Relaxed structures: Cu3Al

The amount of Zn in Cu3Al was varied, by putting it in place of one Cu atom (next to 8 Cu) in cells of 32, 16 and 8 atoms. In each cell the atoms and the lattice relaxed.

Cu3Al (Fm-3m), relaxed in optPBE-vdW (VASP):
{"group": "Fm-3m", "cell": {"a": 5.883}, "sites": [["Al", "4b", 0, 0, 0.5], ["Cu", "4a", 0, 0, 0], ["Cu", "8c", 0.25, 0.25, 0.25]]}

Zn substituting for Cu (next to 8 Cu) in Cu3Al (Fm-3m), 4.17% Zn, relaxed in r2SCAN (our DFT code):
{"group": "Fm-3m", "cell": {"a": 11.586}, "sites": [["Al", "8c", 0.25, 0.25, 0.25], ["Al", "24e", 0, 0, 0.2522], ["Cu", "4b", 0, 0, 0.5], ["Cu", "24d", 0, 0.25, 0.25], ["Cu", "32f", 0.1253, 0.1253, 0.1253], ["Cu", "32f", 0.1254, 0.1254, 0.3746], ["Zn", "4a", 0, 0, 0]]}

Zn substituting for Cu (next to 8 Cu) in Cu3Al (Fm-3m), 4.17% Zn, relaxed in PBEsol (our DFT code):
{"group": "Fm-3m", "cell": {"a": 11.558}, "sites": [["Al", "8c", 0.25, 0.25, 0.25], ["Al", "24e", 0, 0, 0.2523], ["Cu", "4b", 0, 0, 0.5], ["Cu", "24d", 0, 0.25, 0.25], ["Cu", "32f", 0.1252, 0.1252, 0.1252], ["Cu", "32f", 0.1254, 0.1254, 0.3746], ["Zn", "4a", 0, 0, 0]]}

Zn substituting for Cu (next to 8 Cu) in Cu3Al (Fm-3m), 4.17% Zn, relaxed in optPBE-vdW (VASP):
{"group": "Fm-3m", "cell": {"a": 11.788}, "sites": [["Al", "8c", 0.25, 0.25, 0.25], ["Al", "24e", 0, 0, 0.2524], ["Cu", "4b", 0, 0, 0.5], ["Cu", "24d", 0, 0.25, 0.25], ["Cu", "32f", 0.1253, 0.1253, 0.1253], ["Cu", "32f", 0.1254, 0.1254, 0.3746], ["Zn", "4a", 0, 0, 0]]}

Zn substituting for Cu (next to 8 Cu) in Cu3Al (Fm-3m), 4.17% Zn, relaxed in HSE06 (our DFT code):
{"group": "Fm-3m", "cell": {"a": 11.714}, "sites": [["Al", "8c", 0.25, 0.25, 0.25], ["Al", "24e", 0, 0, 0.2523], ["Cu", "4b", 0, 0, 0.5], ["Cu", "24d", 0, 0.25, 0.25], ["Cu", "32f", 0.1253, 0.1253, 0.1253], ["Cu", "32f", 0.1254, 0.1254, 0.3746], ["Zn", "4a", 0, 0, 0]]}

Zn substituting for Cu (next to 8 Cu) in Cu3Al (Fm-3m), 8.33% Zn, relaxed in r2SCAN (our DFT code):
{"group": "Pm-3m", "cell": {"a": 5.804}, "sites": [["Al", "1b", 0.5, 0.5, 0.5], ["Al", "3d", 0, 0, 0.5], ["Cu", "3c", 0, 0.5, 0.5], ["Cu", "8g", 0.2513, 0.2513, 0.2513], ["Zn", "1a", 0, 0, 0]]}

Zn substituting for Cu (next to 8 Cu) in Cu3Al (Fm-3m), 8.33% Zn, relaxed in PBEsol (our DFT code):
{"group": "Pm-3m", "cell": {"a": 5.79}, "sites": [["Al", "1b", 0.5, 0.5, 0.5], ["Al", "3d", 0, 0, 0.5], ["Cu", "3c", 0, 0.5, 0.5], ["Cu", "8g", 0.2513, 0.2513, 0.2513], ["Zn", "1a", 0, 0, 0]]}

Zn substituting for Cu (next to 8 Cu) in Cu3Al (Fm-3m), 8.33% Zn, relaxed in optPBE-vdW (VASP):
{"group": "Pm-3m", "cell": {"a": 5.907}, "sites": [["Al", "1b", 0.5, 0.5, 0.5], ["Al", "3d", 0, 0, 0.5], ["Cu", "3c", 0, 0.5, 0.5], ["Cu", "8g", 0.2515, 0.2515, 0.2515], ["Zn", "1a", 0, 0, 0]]}

Zn substituting for Cu (next to 8 Cu) in Cu3Al (Fm-3m), 8.33% Zn, relaxed in HSE06 (our DFT code):
{"group": "Pm-3m", "cell": {"a": 5.868}, "sites": [["Al", "1b", 0.5, 0.5, 0.5], ["Al", "3d", 0, 0, 0.5], ["Cu", "3c", 0, 0.5, 0.5], ["Cu", "8g", 0.2514, 0.2514, 0.2514], ["Zn", "1a", 0, 0, 0]]}

Zn substituting for Cu (next to 8 Cu) in Cu3Al (Fm-3m), 16.7% Zn, relaxed in r2SCAN (our DFT code):
8
Lattice="2.9005 0 2.9005 2.9005 0 -2.9005 0 5.8719 0" pbc="T T T"
Cu 1.45 1.482 -1.45
Cu 1.45 4.39 -1.45
Zn 0 0 0
Al 2.9 0 0
Al 0 2.936 0
Cu 2.9 2.936 0
Cu 1.45 1.482 1.45
Cu 1.45 4.39 1.45

Zn substituting for Cu (next to 8 Cu) in Cu3Al (Fm-3m), 16.7% Zn, relaxed in PBEsol (our DFT code):
8
Lattice="2.8941 0 2.8941 2.8941 0 -2.8941 0 5.8532 0" pbc="T T T"
Cu 1.447 1.477 -1.447
Cu 1.447 4.376 -1.447
Zn 0 0 0
Al 2.894 0 0
Al 0 2.927 0
Cu 2.894 2.927 0
Cu 1.447 1.477 1.447
Cu 1.447 4.376 1.447

Zn substituting for Cu (next to 8 Cu) in Cu3Al (Fm-3m), 16.7% Zn, relaxed in LDA (GPAW):
8
Lattice="2.8605 0 2.8605 2.8605 0 -2.8605 0 5.7912 0" pbc="T T T"
Cu 1.43 1.458 -1.43
Cu 1.43 4.333 -1.43
Zn 0 0 0
Al 2.861 0 0
Al 0 2.896 0
Cu 2.861 2.896 0
Cu 1.43 1.458 1.43
Cu 1.43 4.333 1.43

Zn substituting for Cu (next to 8 Cu) in Cu3Al (Fm-3m), 16.7% Zn, relaxed in optPBE-vdW (VASP):
8
Lattice="2.9547 0 2.9547 2.9547 0 -2.9547 0 5.9648 0" pbc="T T T"
Cu 1.477 1.508 -1.477
Cu 1.477 4.457 -1.477
Zn 0 0 0
Al 2.955 0 0
Al 0 2.982 0
Cu 2.955 2.982 0
Cu 1.477 1.508 1.477
Cu 1.477 4.457 1.477

Zn substituting for Cu (next to 8 Cu) in Cu3Al (Fm-3m), 16.7% Zn, relaxed in HSE06 (our DFT code):
8
Lattice="2.932 0 2.932 2.932 0 -2.932 0 5.9396 0" pbc="T T T"
Cu 1.466 1.5 -1.466
Cu 1.466 4.44 -1.466
Zn 0 0 0
Al 2.932 0 0
Al 0 2.97 0
Cu 2.932 2.97 0
Cu 1.466 1.5 1.466
Cu 1.466 4.44 1.466
